Relaxed structures: ThRh2B2C

Films of ThRh2B2C with (100) faces were cut to different thicknesses. Each has the bulk's composition, and bare surfaces. The in-plane lattice was held at the bulk's, and all atoms relaxed.

The (100) surface of ThRh2B2C (I4/mmm), 3.8 Å film, relaxed in r2SCAN:
12
Lattice="3.8682 0 0 0 10.203 0 0 0 14.9173" pbc="T T F"
Rh 0 2.459 6.497
Rh 0 7.744 6.497
C 1.934 0 6.574
B 1.934 1.503 6.619
B 1.934 8.7 6.619
Th 1.934 5.102 6.842
Th 0 0 8.075
B 0 3.598 8.298
C 0 5.102 8.344
B 0 6.605 8.298
Rh 1.934 2.642 8.421
Rh 1.934 7.561 8.421

The (100) surface of ThRh2B2C (I4/mmm), 3.8 Å film, relaxed in PBEsol:
12
Lattice="3.8357 0 0 0 10.1763 0 0 0 14.9173" pbc="T T F"
C 1.918 0 6.537
Rh 0 2.471 6.501
Rh 0 7.705 6.501
B 1.918 1.505 6.608
B 1.918 8.672 6.608
Th 1.918 5.088 6.871
Th 0 0 8.047
B 0 3.583 8.31
B 0 6.593 8.31
Rh 1.918 2.617 8.417
C 0 5.088 8.381
Rh 1.918 7.56 8.417

The (100) surface of ThRh2B2C (I4/mmm), 5.8 Å film, relaxed in r2SCAN:
18
Lattice="3.8682 0 0 0 10.203 0 0 0 16.8347" pbc="T T F"
C 1.934 0 6.534
Rh 0 2.508 6.51
Rh 0 7.695 6.51
B 1.934 1.469 6.567
B 1.934 8.734 6.567
Th 1.934 5.102 6.672
Th 0 0 8.417
Rh 1.934 2.591 8.417
B 0 3.55 8.417
C 0 5.102 8.417
B 0 6.653 8.417
Rh 1.934 7.612 8.417
Th 1.934 5.102 10.163
C 1.934 0 10.301
B 1.934 1.469 10.267
Rh 0 2.508 10.324
Rh 0 7.695 10.324
B 1.934 8.734 10.267

The (100) surface of ThRh2B2C (I4/mmm), 5.8 Å film, relaxed in PBEsol:
18
Lattice="3.8357 0 0 0 10.1763 0 0 0 16.8347" pbc="T T F"
C 1.918 0 6.54
Rh 0 2.508 6.523
Rh 0 7.668 6.523
B 1.918 1.471 6.582
B 1.918 8.706 6.582
Th 1.918 5.088 6.692
Th 0 0 8.417
Rh 1.918 2.579 8.417
B 0 3.54 8.417
C 0 5.088 8.417
B 0 6.636 8.417
Rh 1.918 7.597 8.417
Th 1.918 5.088 10.143
C 1.918 0 10.295
B 1.918 1.471 10.253
Rh 0 2.508 10.312
Rh 0 7.668 10.312
B 1.918 8.706 10.253

The (100) surface of ThRh2B2C (I4/mmm), 7.7 Å film, relaxed in r2SCAN:
24
Lattice="3.8682 0 0 0 10.203 0 0 0 18.752" pbc="T T F"
C 1.934 0 6.484
B 1.934 1.475 6.548
Rh 0 2.517 6.499
Rh 0 7.686 6.499
B 1.934 8.728 6.548
Th 1.934 5.102 6.785
Th 0 0 8.241
Rh 1.934 2.568 8.419
B 0 3.572 8.378
C 0 5.102 8.443
B 0 6.631 8.378
Rh 1.934 7.635 8.419
C 1.934 0 10.309
Rh 0 2.533 10.333
Rh 0 7.67 10.333
B 1.934 1.529 10.374
B 1.934 8.674 10.374
Th 1.934 5.102 10.511
Th 0 0 11.967
B 0 3.626 12.204
B 0 6.577 12.204
Rh 1.934 2.584 12.253
C 0 5.102 12.268
Rh 1.934 7.619 12.253

The (100) surface of ThRh2B2C (I4/mmm), 7.7 Å film, relaxed in PBEsol:
24
Lattice="3.8357 0 0 0 10.1763 0 0 0 18.752" pbc="T T F"
C 1.918 0 6.488
Rh 0 2.519 6.52
Rh 0 7.657 6.52
B 1.918 1.476 6.567
B 1.918 8.7 6.567
Th 1.918 5.088 6.816
Th 0 0 8.257
Rh 1.918 2.557 8.425
B 0 3.561 8.392
B 0 6.616 8.392
Rh 1.918 7.619 8.425
C 0 5.088 8.476
C 1.918 0 10.276
Rh 0 2.531 10.327
Rh 0 7.646 10.327
B 1.918 1.528 10.36
B 1.918 8.649 10.36
Th 1.918 5.088 10.495
Th 0 0 11.936
Rh 1.918 2.569 12.232
B 0 3.612 12.185
B 0 6.565 12.185
Rh 1.918 7.607 12.232
C 0 5.088 12.264
